Relaxed structures: PbSb2O6

In PbSb2O6, every Sb atom was replaced by As or Nb. Each began in the structure of PbSb2O6, and the atoms and the lattice relaxed within its symmetry.

PbNb2O6 (P-31m), unstable to distortion according to a learned potential, relaxed in r2SCAN (VASP):
{"group": "P-31m", "cell": {"a": 5.331, "c": 5.292}, "sites": [["Nb", "2d", "1/3", "2/3", 0.5], ["O", "6k", 0, 0.3836, 0.2927], ["Pb", "1a", 0, 0, 0]]}

PbAs2O6 (P-31m), held on the lattice of PbSb2O6, relaxed in PBEsol (VASP):
{"group": "P-31m", "cell": {"a": 5.334, "c": 5.366}, "sites": [["As", "2d", "1/3", "2/3", 0.5], ["O", "6k", 0, 0.3932, 0.3055], ["Pb", "1a", 0, 0, 0]]}

PbAs2O6 (P-31m), held on the lattice of PbSb2O6, relaxed in r2SCAN (VASP):
{"group": "P-31m", "cell": {"a": 5.318, "c": 5.405}, "sites": [["As", "2d", "1/3", "2/3", 0.5], ["O", "6k", 0, 0.394, 0.3086], ["Pb", "1a", 0, 0, 0]]}
